Crystal record: Mo6IrPt (P-4m2)

Mo6IrPt was modelled from Mo3Pt (Pm-3n) by making a 2 + 2 superlattice of Pt and Ir (001) planes.

The geometry is from PBE (VASP, 450 eV cutoff) under symmetry constraints. Values from the machine-learned potential PET-MAD-S 1.6 follow a separate relaxation.

Computing times, on virtual CPUs of a shared server
Method | k-points | One run
PBE (VASP) | 7×7×3 | 2.9 min on 8 CPUs
PET-MAD-S 1.6 | n/a | under 1 s on 1 CPU
One run is the wall time to compute the 16-atom cell from scratch, at fixed geometry with those k-points, plus any analysis of its bands, orbitals and charges, which differs between methods.

The density of states is a broadened average over interpolated bands, and can be 20% or more from the value at the Fermi level itself.

The crystal is tetragonal (P-4m2). Its primitive cell in POSCAR format:
Mo6IrPt
1.0
4.9941 0 0
0 4.9941 0
0 0 10.0248
Mo Ir Pt
12 2 2
Direct
0.7489 0 0.2491
0.7519 0 0.7512
0.2511 0 0.2491
0.2481 0 0.7512
0 0.5 0.125
0 0.5 0.625
0 0.5 0.3731
0 0.5 0.8769
0.5 0.2489 0.0009
0.5 0.2519 0.4988
0.5 0.7511 0.0009
0.5 0.7481 0.4988
0 0 0.001
0.5 0.5 0.249
0 0 0.4993
0.5 0.5 0.7507

Property | PBE | PET-MAD-S 1.6
Formation energy (eV/atom) | −0.111 | −0.095
Volume per atom (Å³) | 15.63 | 15.40
Bulk modulus (GPa) | n/a | 214
Density of states within 0.4 eV of E_F (states/eV per atom) | 1.05 | n/a

It has no band gap in PBE, and the states at the Fermi level are mainly Mo d.

At 0 K, PET-MAD-S 1.6 finds no imaginary vibration in a supercell of 64 atoms.